Relaxed structures: Ru4Co3

In Ru4Co3 at 10 GPa, every Co atom was replaced by Mn or Pd. Each began in the structure of Ru4Co3, and the atoms and the lattice relaxed at 10 GPa within its symmetry.

Ru4Mn3 (R3), at 10 GPa, spin-polarized, relaxed in PBE (VASP):
{"group": "R3", "cell": {"a": 6.88, "c": 6.344}, "sites": [["Mn", "9b", 0.1418, 0.4264, 0.8566], ["Ru", "3a", 0, 0, 0.8718], ["Ru", "9b", 0.0463, 0.8091, 0.5194]]}

Ru4Pd3 (R3), at 10 GPa, relaxed in PBE (VASP):
{"group": "R3", "cell": {"a": 7.121, "c": 6.616}, "sites": [["Pd", "9b", 0.1422, 0.4265, 0.8576], ["Ru", "3a", 0, 0, 0.8433], ["Ru", "9b", 0.0464, 0.8101, 0.528]]}
